Computed properties of MoRh2Al (I4/mmm)

This crystal was derived from TaRh2Al (I4/mmm) by replacing Ta by Mo.

Method
Structure relaxed by PBEsol in a DFT program. Also run on that structure: the hybrid HSE06. Relaxed separately: the machine-learned potential MACE-MPA-0.

Computing times, on virtual CPUs of a shared AMD EPYC server
Method | k-points | One run
PBEsol | 14×14×14 | 77 s on 1 CPU
r2SCAN | 14×14×14 | 1.8 min on 1 CPU
HSE06 | 11×11×11 | 52 s on 12 CPUs
HISS | 11×11×11 | 44 s on 12 CPUs
MACE-MPA-0 | n/a | under 1 s on 1 CPU
One run is the wall time to compute the 4-atom cell from scratch, at fixed geometry with those k-points, plus any analysis of its bands, orbitals and charges, which differs between methods.

The plasma energy is the unscreened one, from the bands' slopes on the Fermi surface, which was sampled on a fine grid of its own, and not on the k-mesh. It is not the plasmon's energy, which is shifted by transitions between bands. Among metals that have been measured, Drude fits to optical data mostly come within 10% of such values for simple and noble metals. They are up to about 40% lower for transition metals and their compounds, and lower still for strongly correlated ones. The mean over directions is a root mean square. HSE06 tends to make a metal's bands too wide and its moments too large, so a GGA is often nearer to measurement. The spins were started parallel, and another order may lie lower.

Structure
The crystal is tetragonal, I4/mmm (No. 139), with a = 3.905 Å, c = 7.350 Å. Its sites are Al 2b (0, 0, 1/2); Rh 4d (0, 1/2, 1/4); Mo 2a (0, 0, 0).

Stability
At 0 K, PBEsol finds no imaginary vibration at the zone centre, though MACE-MPA-0 finds it unstable, with imaginary vibration in a supercell of 32 atoms (down to 77i cm⁻¹).

Properties
Property | Method and value
Formation energy (eV/atom) | PBEsol gives −0.431, MACE-MPA-0 gives −0.426
Spin moment per atom (μB) | PBEsol gives 0.05, HSE06 gives 0.21
Volume per atom (Å³) | PBEsol gives 14.01, MACE-MPA-0 gives 14.25
Drude plasma energy (mean over directions), in eV | PBEsol gives 4.46

It has no band gap in PBEsol, and the states at the Fermi level are mainly Mo d and Rh d. It has none in HSE06 or HISS either.